SrCa3Co2Ag2N2 (Fmmm)

SrCa3Co2Ag2N2 was built from Ca2RhAgN (P4/mmm) by replacing 25% of the Ca by Sr in an ordered pattern, then replacing Rh by Co.

Method
We optimised the atoms and lattice with plane-wave r2SCAN in our DFT code, keeping the symmetry. For comparison we relaxed it with the hybrid HSE06 (our DFT code) and PBEsol (our DFT code).

Computing times, on virtual CPUs of a shared AMD EPYC server
Method | k-points | One run
r2SCAN (our DFT code) | 6×6×6 | 69 s on 1 CPU
PBEsol (our DFT code) | 6×6×6 | 47 s on 1 CPU
OFR2 (VASP) | 6×6×6 | not given
HSE06 (our DFT code) | 6×6×6 | 42 s on 8 CPUs
PBEsol+DMFT (w2dynamics) | 6×6×6 | not given
One run is the wall time to compute the 10-atom cell from scratch, at fixed geometry with those k-points, plus any analysis of its bands, orbitals and charges, which differs between methods. DMFT's k-points and times are for primitive cells, which can have fewer atoms, and one run covers its bands and all the iterations of its loop.

The properties listed below are for a state with no moment on Co. HSE06 tends to make a metal's bands too wide and its moments too large, so a GGA is often nearer to measurement. The density of states is a broadened average over interpolated bands, and can be 20% or more from the value at the Fermi level itself.

Structure
data_SrCa3Co2Ag2N2
_symmetry_space_group_name_H-M 'Fmmm'
_symmetry_Int_Tables_number 69
_cell_length_a 7.031
_cell_length_b 10.232
_cell_length_c 10.401
_cell_angle_alpha 90
_cell_angle_beta 90
_cell_angle_gamma 90
loop_
_atom_site_label
_atom_site_fract_x
_atom_site_fract_y
_atom_site_fract_z
N1 0 0 0.2449
Sr1 0 0 0.5
Ca1 0 0 0
Ca2 0 0.25 0.25
Co1 0.25 0 0.25
Ag1 0.25 0.25 0

Properties
Formation energy (eV/atom): r2SCAN gives −0.462, HSE06 gives −0.262, PBEsol gives −0.511
Volume per atom (Å³): r2SCAN gives 18.71, HSE06 gives 18.92, PBEsol gives 18.23
Bulk modulus (GPa): r2SCAN gives 78, HSE06 gives 74, PBEsol gives 79
Density of states at E_F (states/eV per atom): r2SCAN gives 0.47, HSE06 gives 0.41, PBEsol gives 0.48
Shear modulus (GPa): r2SCAN gives 43, HSE06 gives 41, PBEsol gives 43

It has no band gap in r2SCAN. It has none in HSE06 either. With 8×8×8 k-points in place of 6×6×6, r2SCAN gives a density of states at E_F of 0.43 states/eV per atom. Dynamical mean-field theory (PBEsol+DMFT in w2dynamics; U = 8.1 eV and J = 0.88 eV on Co d; a static U of 6 eV on N p) describes the paramagnet at 600 K. Such results depend on U and J, and some true Mott insulators stay metals. The paramagnet is a Fermi liquid. It has a mass enhancement of 1.5 and no large unscreened d moment.

Stability
At 0 K, PBEsol finds no imaginary vibration at the zone centre.